SnCdHg2S4 (I-4)

SnCdHg2S4 was modelled from SnHg3S4 (I-42m) by rearranging the Sn and Hg atoms into a pattern of space group I-4, then replacing 33.3% of the Hg by Cd in an ordered pattern.

How was it computed?
VASP relaxed the cell in HSE06, with PBE PAW potentials (S, Cd, Sn_d, Hg), a 450 eV cutoff, Gaussian smearing of 0.02 eV, 25% exact exchange screened at 0.2 1/Å, and energies, forces and stresses corrected to twice the k-points along each axis by r2SCAN's change. A copy was also relaxed with r2SCAN (VASP) and the machine-learned potential PET-OMAD-S.

Computing times, on virtual CPUs of a shared Intel Xeon server
Method | k-points | One run
HSE06 (VASP) | 3×3×3 | 6.1 min on 6 CPUs
r2SCAN (VASP) | 6×6×6 | 4.2 min on 2 CPUs
SCAN (VASP) | 6×6×6 | 5.6 min on 2 CPUs
HSEsol (VASP) | 3×3×3 | 3 min on 8 CPUs
PET-OMAD-S | n/a | under 1 s on 1 CPU
One run is the wall time to compute the 8-atom cell from scratch, at fixed geometry with those k-points, plus any analysis of its bands, orbitals and charges, which differs between methods. Semilocal runs correct the energies, forces and stresses of HSE06 (VASP) and HSEsol (VASP) for a coarse k-mesh, and a single run's time leaves them out.

Spin-orbit coupling is left out of the properties listed below, though the crystal holds Hg. The formation energy's elemental references include the S8 molecule. The HSE06 k-mesh is coarse, which can put its gap about 0.05 eV off.

Where are the atoms?
The crystal is tetragonal (I-4). Its primitive cell in POSCAR format:
SnCdHg2S4
1.0
-3.0265 3.0265 6.0615
3.0265 -3.0265 6.0615
3.0265 3.0265 -6.0615
S Cd Hg Sn
4 1 2 1
Direct
0.852 0.3543 0.9706
0.6457 0.6163 0.4977
0.3837 0.8814 0.0294
0.1186 0.148 0.5023
0.5 0.5 0
0 0 0
0.75 0.25 0.5
0.25 0.75 0.5

What is known of its stability?
At 0 K, PET-OMAD-S finds it unstable against strain.

What does the calculation predict?
Property | Method and value
Band gap (eV) | HSE06 gives 1.58, r2SCAN gives 1.03
Formation energy (eV/atom) | HSE06 gives −0.292, r2SCAN gives −0.308, PET-OMAD-S gives −0.273
Volume per atom (Å³) | HSE06 gives 27.76, r2SCAN gives 27.74, PET-OMAD-S gives 26.96
Harmonic-mean electron mass (m_e) | r2SCAN gives 0.400
Harmonic-mean hole mass (m_e) | r2SCAN gives 1.00

In HSE06 the gap is indirect.